Relaxed structures: Ni3In

Films of Ni3In with (10-10) faces were cut to different thicknesses. Each has the bulk's composition, and bare surfaces. The in-plane lattice was held at the bulk's, and all atoms relaxed.

The (10-10) surface of Ni3In (P63/mmc), 4.6 Å film, spin-polarized, relaxed in PBEsol:
8
Lattice="5.2661 0 0 0 4.1646 0 0 0 16.0404" pbc="T T F"
In 0 3.123 6.4
Ni 2.633 3.123 6.892
Ni 1.326 1.041 7.23
Ni 3.94 1.041 7.23
Ni 1.326 3.123 8.811
Ni 3.94 3.123 8.811
Ni 2.633 1.041 9.148
In 0 1.041 9.64

The (10-10) surface of Ni3In (P63/mmc), 9.1 Å film, spin-polarized, relaxed in PBEsol:
16
Lattice="5.2661 0 0 0 4.1646 0 0 0 20.6009" pbc="T T F"
In 0 3.123 6.44
Ni 2.633 3.123 6.832
Ni 1.398 1.041 7.296
Ni 3.868 1.041 7.296
Ni 1.342 3.123 8.782
Ni 3.924 3.123 8.782
Ni 2.633 1.041 9.427
In 0 1.041 9.546
In 2.633 3.123 11.055
Ni 0 3.123 11.174
Ni 1.291 1.041 11.819
Ni 3.975 1.041 11.819
Ni 1.235 3.123 13.304
Ni 4.032 3.123 13.304
Ni 0 1.041 13.769
In 2.633 1.041 14.161

The (10-10) surface of Ni3In (P63/mmc), 13.7 Å film, spin-polarized, relaxed in PBEsol:
24
Lattice="5.2661 0 0 0 4.1646 0 0 0 25.1614" pbc="T T F"
In 0 3.123 6.44
Ni 2.633 3.123 6.826
Ni 1.392 1.041 7.299
Ni 3.874 1.041 7.299
Ni 1.346 3.123 8.782
Ni 3.92 3.123 8.782
Ni 2.633 1.041 9.427
In 0 1.041 9.557
In 2.633 3.123 11.065
Ni 0 3.123 11.159
Ni 1.241 1.041 11.868
Ni 4.025 1.041 11.868
Ni 1.241 3.123 13.293
Ni 4.025 3.123 13.293
Ni 0 1.041 14.002
In 2.633 1.041 14.096
In 0 3.123 15.604
Ni 2.633 3.123 15.734
Ni 1.346 1.041 16.379
Ni 3.92 1.041 16.379
Ni 1.392 3.123 17.863
Ni 3.874 3.123 17.863
Ni 2.633 1.041 18.336
In 0 1.041 18.721
